Pb2HfTiO6 (Fm-3m)

Pb2HfTiO6 was derived from Ba2HfTiO6 (Imm2; itself made from BaTiO3 by substitution) by replacing Ba by Pb.

Method
Structure relaxed by PBE in the program VASP. Also run on that structure: the hybrid HSEsol (VASP). Relaxed separately: the machine-learned potential SevenNet-l3i5 and r2SCAN (VASP).

Computing times, on virtual CPUs of a shared server
Method | k-points | One run
PBE (VASP) | 6×6×6 | 77 s on 1 CPU
r2SCAN (VASP) | 6×6×6 | 2.5 min on 2 CPUs
HSEsol (VASP) | 3×3×3 | 10 min on 2 CPUs
SevenNet-l3i5 | n/a | 1.4 s on 1 CPU
One run is the wall time to compute the 10-atom cell from scratch, at fixed geometry with those k-points, plus any analysis of its bands, orbitals and charges, which differs between methods.

A machine-learned potential finds that this structure, once disturbed, distorts and gains at least 16 meV per atom. The HSEsol k-mesh misses a band edge, which was reached by a step of 0.12 eV along the PBE bands. Spin-orbit coupling is left out of the properties listed below, though the crystal holds Pb.

Structure
The crystal is cubic (Fm-3m). Its primitive cell in extended XYZ format, in Å:
10
Lattice="-2.8691 4.0575 2.8691 2.8691 -4.0575 2.8691 2.8691 4.0575 -2.8691" pbc="T T T"
O 1.399 0 4.291
O 1.47 4.058 1.422
O 2.869 2.079 0.023
O 1.47 4.058 -1.376
O 1.399 0 1.493
O 0 1.978 2.892
Ti 0 0 2.892
Pb 0 6.086 0.023
Pb 0 2.029 0.023
Hf 2.869 0 0.023

Hf has 6 O at 2.08 Å; Ti has 6 O at 1.98 Å.

Stability
At 0 K, PBE finds it unstable, with imaginary vibration at the zone centre (down to 122i cm⁻¹).

Properties
Band gap (eV): PBE gives 2.42, HSEsol gives 3.86, r2SCAN gives 2.82
Formation energy (eV/atom): PBE gives −2.429, SevenNet-l3i5 gives −2.417
Volume per atom (Å³): PBE gives 13.36, SevenNet-l3i5 gives 13.38, r2SCAN gives 13.05
Bulk modulus (GPa): PBE gives 169, SevenNet-l3i5 gives 168
Harmonic-mean hole mass (m_e): PBE gives 0.47, r2SCAN gives 0.48
Mean electronic permittivity: PBE gives 7.37

In PBE the gap is indirect; the valence edge is mainly O p and Pb s; the conduction edge is mainly Ti d.